Relaxed structures: HfSi2O6

Hydrostatic pressure was applied to HfSi2O6. The atoms and the lattice relaxed at each pressure.

HfSi2O6 (C222), at 4 GPa, relaxed in PBE (VASP):
{"group": "C222", "cell": {"a": 5.15, "b": 9.715, "c": 5.964}, "sites": [["Hf", "2b", 0, 0.5, 0], ["O", "4h", 0, 0.2245, 0.5], ["O", "8l", 0.2149, 0.3852, 0.1869], ["Si", "4k", 0.25, 0.25, 0.3428]]}

HfSi2O6 (C222), at 8 GPa, relaxed in PBE (VASP):
{"group": "C222", "cell": {"a": 5.102, "b": 9.496, "c": 5.921}, "sites": [["Hf", "2b", 0, 0.5, 0], ["O", "4h", 0, 0.2287, 0.5], ["O", "8l", 0.2271, 0.3883, 0.1852], ["Si", "4k", 0.25, 0.25, 0.3412]]}

HfSi2O6 (C222), at 12 GPa, relaxed in PBE (VASP):
{"group": "C222", "cell": {"a": 5.06, "b": 9.148, "c": 5.873}, "sites": [["Hf", "2b", 0, 0.5, 0], ["O", "4h", 0, 0.2471, 0.5], ["O", "8l", 0.2485, 0.3934, 0.1812], ["Si", "4k", 0.25, 0.25, 0.338]]}
